Relaxed structures: InGaAl2O6

One point defect at a time was put into InGaAl2O6: O vacancy (next to 2 Al and 1 Ga); H interstitial. The perfect cell has 30 atoms. Its lattice was held, and the atoms relaxed.

A neutral O vacancy (next to 2 Al and 1 Ga) in InGaAl2O6 (Cm), 30-atom cell, relaxed in PBE (VASP):
29
Lattice="-1.4026 3.0949 5.7802 -4.8415 1.5474 -5.8258 -6.2441 -4.6423 -0.0456" pbc="T T T"
O -5.437 0.015 -4.327
In -9.642 -1.54 -3.949
O -7.553 -1.551 -3.062
O -9.637 -0.001 -2.334
O -3.406 1.549 -2.314
Al -7.644 -3.263 -2.002
Al -7.681 0.129 -1.914
O -5.805 -0.01 -1.493
O -5.754 3.09 -1.533
Al -11.117 -0.001 -1.264
Al -4.871 -1.554 -1.217
Al -4.868 1.541 -1.227
O -1.728 -0.019 -0.725
O -7.971 1.59 -0.748
O -10.583 0.021 0.423
O -4.335 1.524 0.45
O -4.301 -1.558 0.467
Ga -7.859 -1.536 0.654
Ga -1.506 0.048 1.115
Ga -7.774 1.542 1.115
O -6.836 -3.031 1.379
O -6.878 -0.033 1.432
In -4.82 -0.009 1.837
In -4.744 3.082 1.827
O -8.951 -1.59 2.55
O -2.715 0.01 2.612
O -4.862 1.537 3.429
Al -2.845 1.565 3.945
O -7.2 0 4.272

A neutral H interstitial in InGaAl2O6 (Cm), 30-atom cell, relaxed in PBE (VASP):
31
Lattice="-1.4026 3.0949 5.7802 -4.8415 1.5474 -5.8258 -6.2441 -4.6423 -0.0456" pbc="T T T"
O -5.481 -0.009 -4.373
In -9.587 -1.558 -4.03
O -7.571 -1.557 -3.121
O -9.698 -0.002 -2.397
O -3.467 1.553 -2.342
Al -7.74 -3.171 -1.905
Al -7.726 0.084 -1.931
O -5.832 3.11 -1.561
O -5.851 -0.024 -1.515
Al -4.886 -1.55 -1.266
Al -11.168 0.015 -1.313
Al -4.952 1.543 -1.277
O -8.013 1.549 -0.782
O -8.158 -1.555 -0.685
O -1.792 -0.002 -0.73
H -9.144 -1.545 -0.632
O -10.519 -0.033 0.341
O -4.286 -1.553 0.403
O -4.303 1.589 0.375
Ga -1.58 -0.005 1.102
Ga -7.855 1.544 1.073
Ga -7.728 -1.556 1.244
O -6.808 -3.122 1.359
O -6.829 0.022 1.389
In -4.755 0.015 1.77
In -4.823 3.095 1.806
O -9 -1.551 2.609
O -2.728 0.014 2.624
O -4.862 1.545 3.407
Al -2.926 1.549 3.991
O -7.253 0.018 4.261
